Relaxed structures from a DFT study of interstitial H in BaTiO3 (P4mm)

They can include metastable forms and reference structures, such as a clean host or a free molecule. Learned potentials proposed many of the starting structures, and made any amorphous part.

A periodic cell (Ba12HO36Ti12, net moment 1 μB), relaxed in DD-RSH-CAM:
61
Lattice="-3.972 -7.944 -4.1134 3.972 -7.944 4.1134 -7.944 3.972 4.1134" pbc="T T T"
Ti -6.085 -5.962 -2.205
H -3.837 -6.952 -2.053
O -1.984 -11.9 -2.044
O -3.958 -9.941 -2.027
O -5.886 -7.937 -2.017
O -2.056 -7.932 -2.031
O -7.872 -5.979 -2.023
O -3.946 -6.007 -2.007
O -1.999 -4.034 -2.026
Ba -7.914 -3.97 -0.07
Ba -3.94 -3.992 -0.038
O -1.985 -13.912 0.112
O -5.941 -9.909 0.135
O -1.967 -9.944 0.138
Ba -3.956 -8.008 0.118
O -9.934 -5.953 0.089
O -5.947 -5.962 0.131
O -5.921 -2.023 0.117
O -1.974 -1.985 0.14
O -1.954 -5.963 0.15
Ti -5.969 -9.97 1.94
Ti -1.957 -9.956 1.934
Ti -5.958 -5.954 1.924
Ti -9.929 -5.945 1.896
Ti -9.753 -1.951 1.901
Ti -5.862 -1.975 1.915
Ti -1.933 -1.97 1.922
Ti -1.972 -5.947 1.961
O -1.939 -11.954 2.092
O -5.951 -11.818 2.094
O 0.008 -9.955 2.101
O -7.942 -9.915 2.094
O -3.92 -9.925 2.097
O -1.953 -7.958 2.096
O -5.946 -7.907 2.108
O 1.972 -7.948 2.073
O -3.946 -5.964 2.084
O -7.969 -5.937 2.069
O 0.032 -5.95 2.088
O -5.937 -4 2.109
O -1.96 -3.966 2.095
O -7.939 -2.032 2.077
O -3.94 -2.003 2.093
O -5.952 -0.124 2.094
Ba 0 -7.953 4.021
Ba -7.942 -7.949 4.031
Ba -3.932 -7.926 4.032
Ba -3.954 -3.983 4.038
Ba -0.007 -3.964 4.038
Ba -7.947 -3.984 4.061
Ba -7.936 -0.008 4.061
Ba -3.951 -0.02 4.075
O -5.914 -9.923 4.223
O -5.976 -5.971 4.217
O -1.971 -5.96 4.167
O -5.946 -1.996 4.242
Ti -5.95 -5.953 6.005
Ti -2.001 -5.982 6.039
Ti -5.973 -1.98 6.027
O -4.082 -5.983 6.196
Ba -3.983 -4.009 8.033

A periodic cell (Ba12HO36Ti12, charge +1), relaxed in DD-RSH-CAM:
61
Lattice="-3.972 -7.944 -4.1134 3.972 -7.944 4.1134 -7.944 3.972 4.1134" pbc="T T T"
Ti -6.12 -5.91 -2.189
O -1.987 -11.95 -2.003
O -3.975 -9.941 -1.988
O -5.903 -7.956 -1.989
O -2.048 -7.951 -1.989
H -3.933 -6.945 -2.032
O -7.93 -5.977 -2.005
O -3.973 -5.998 -1.992
O -1.985 -4.021 -2.005
Ba -7.943 -3.962 -0.047
Ba -3.959 -3.974 -0.024
O -2.012 -13.918 0.138
O -1.982 -9.946 0.147
Ba -3.981 -7.983 0.147
O -1.974 -5.956 0.148
O -5.932 -2 0.142
O -5.96 -9.93 0.16
O -5.968 -5.961 0.161
O -9.937 -5.946 0.169
O -1.968 -1.98 0.166
Ti -2.006 -9.906 1.939
Ti -5.998 -5.934 1.944
Ti -2.002 -5.891 1.938
Ti -5.856 -1.969 1.928
Ti -9.759 -1.922 1.928
Ti -1.924 -1.914 1.943
Ti -6.007 -9.934 1.953
Ti -9.95 -5.881 1.951
O -1.965 -11.972 2.112
O -5.949 -11.934 2.102
O -3.941 -9.951 2.107
O 0.028 -9.968 2.099
O -7.928 -9.947 2.117
O -5.954 -7.957 2.118
O -1.97 -8.002 2.11
O 1.985 -8.006 2.094
O -3.948 -5.968 2.107
O 0.016 -5.97 2.106
O -7.943 -5.941 2.117
O -5.946 -3.975 2.118
O -1.98 -4 2.115
O -7.955 -2.001 2.101
O -3.983 -1.977 2.11
O -5.951 -0.011 2.106
Ba -3.961 -7.93 4.041
Ba -0.012 -7.944 4.035
Ba -7.954 -7.951 4.053
Ba -7.956 -3.952 4.079
Ba -3.987 -3.959 4.06
Ba -0.028 -3.951 4.062
Ba -7.936 0.025 4.078
Ba -3.984 0.013 4.102
O -5.929 -9.939 4.246
O -5.964 -5.97 4.244
O -1.981 -5.966 4.244
O -5.961 -1.978 4.264
Ti -2.067 -5.964 6.024
Ti -6.027 -5.92 6.023
Ti -6 -1.915 6.049
O -3.932 -5.981 6.204
Ba -3.981 -3.995 8.049
